Relaxed structures: GeSi9

In GeSi9, every Si atom was replaced by Sn or Pb. Each began in the structure of GeSi9, and the atoms and the lattice relaxed within its symmetry.

GeSi9 (R3m), relaxed in HISS:
{"group": "R3m", "cell": {"a": 3.849, "c": 47.104}, "sites": [["Ge", "3a", 0, 0, 0.85], ["Si", "3a", 0, 0, 0.0498], ["Si", "3a", 0, 0, 0.0997], ["Si", "3a", 0, 0, 0.2505], ["Si", "3a", 0, 0, 0.3003], ["Si", "3a", 0, 0, 0.4495], ["Si", "3a", 0, 0, 0.4992], ["Si", "3a", 0, 0, 0.6502], ["Si", "3a", 0, 0, 0.7], ["Si", "3a", 0, 0, 0.9007]]}

GeSn9 (R3m), relaxed in r2SCAN:
{"group": "R3m", "cell": {"a": 4.588, "c": 56.101}, "sites": [["Ge", "3a", 0, 0, 0.1501], ["Sn", "3a", 0, 0, 0.1026], ["Sn", "3a", 0, 0, 0.3], ["Sn", "3a", 0, 0, 0.3506], ["Sn", "3a", 0, 0, 0.4972], ["Sn", "3a", 0, 0, 0.548], ["Sn", "3a", 0, 0, 0.7014], ["Sn", "3a", 0, 0, 0.7519], ["Sn", "3a", 0, 0, 0.8987], ["Sn", "3a", 0, 0, 0.9493]]}

GeSn9 (R3m), relaxed in PBEsol:
{"group": "R3m", "cell": {"a": 4.568, "c": 55.935}, "sites": [["Ge", "3a", 0, 0, 0.8498], ["Sn", "3a", 0, 0, 0.0507], ["Sn", "3a", 0, 0, 0.1013], ["Sn", "3a", 0, 0, 0.2481], ["Sn", "3a", 0, 0, 0.2986], ["Sn", "3a", 0, 0, 0.452], ["Sn", "3a", 0, 0, 0.5028], ["Sn", "3a", 0, 0, 0.6494], ["Sn", "3a", 0, 0, 0.6999], ["Sn", "3a", 0, 0, 0.8973]]}

GeSn9 (R3m), relaxed in HSE06:
{"group": "R3m", "cell": {"a": 4.581, "c": 56.03}, "sites": [["Ge", "3a", 0, 0, 0.8499], ["Sn", "3a", 0, 0, 0.0507], ["Sn", "3a", 0, 0, 0.1012], ["Sn", "3a", 0, 0, 0.2481], ["Sn", "3a", 0, 0, 0.2987], ["Sn", "3a", 0, 0, 0.4519], ["Sn", "3a", 0, 0, 0.5027], ["Sn", "3a", 0, 0, 0.6494], ["Sn", "3a", 0, 0, 0.7], ["Sn", "3a", 0, 0, 0.8975]]}

GePb9 (R3m), unstable to distortion according to a learned potential, relaxed in r2SCAN:
{"group": "R3m", "cell": {"a": 4.822, "c": 59.558}, "sites": [["Ge", "3a", 0, 0, 0.8499], ["Pb", "3a", 0, 0, 0.0512], ["Pb", "3a", 0, 0, 0.1015], ["Pb", "3a", 0, 0, 0.2478], ["Pb", "3a", 0, 0, 0.298], ["Pb", "3a", 0, 0, 0.4528], ["Pb", "3a", 0, 0, 0.5037], ["Pb", "3a", 0, 0, 0.6494], ["Pb", "3a", 0, 0, 0.6998], ["Pb", "3a", 0, 0, 0.8959]]}

GePb9 (R3m), unstable to distortion according to a learned potential, relaxed in PBEsol:
{"group": "R3m", "cell": {"a": 4.795, "c": 59.19}, "sites": [["Ge", "3a", 0, 0, 0.1504], ["Pb", "3a", 0, 0, 0.1042], ["Pb", "3a", 0, 0, 0.3002], ["Pb", "3a", 0, 0, 0.3506], ["Pb", "3a", 0, 0, 0.4962], ["Pb", "3a", 0, 0, 0.547], ["Pb", "3a", 0, 0, 0.702], ["Pb", "3a", 0, 0, 0.7523], ["Pb", "3a", 0, 0, 0.8984], ["Pb", "3a", 0, 0, 0.9488]]}

GePb9 (R3m), unstable to distortion according to a learned potential, relaxed in HSE06:
{"group": "R3m", "cell": {"a": 4.815, "c": 59.455}, "sites": [["Ge", "3a", 0, 0, 0.8499], ["Pb", "3a", 0, 0, 0.0511], ["Pb", "3a", 0, 0, 0.1015], ["Pb", "3a", 0, 0, 0.2479], ["Pb", "3a", 0, 0, 0.2981], ["Pb", "3a", 0, 0, 0.4527], ["Pb", "3a", 0, 0, 0.5035], ["Pb", "3a", 0, 0, 0.6495], ["Pb", "3a", 0, 0, 0.6998], ["Pb", "3a", 0, 0, 0.8961]]}

GePb9 (R3m), unstable to distortion according to a learned potential, relaxed in HISS:
{"group": "R3m", "cell": {"a": 4.776, "c": 58.953}, "sites": [["Ge", "3a", 0, 0, 0.15], ["Pb", "3a", 0, 0, 0.1038], ["Pb", "3a", 0, 0, 0.3002], ["Pb", "3a", 0, 0, 0.3505], ["Pb", "3a", 0, 0, 0.4966], ["Pb", "3a", 0, 0, 0.5474], ["Pb", "3a", 0, 0, 0.7019], ["Pb", "3a", 0, 0, 0.7521], ["Pb", "3a", 0, 0, 0.8986], ["Pb", "3a", 0, 0, 0.9489]]}
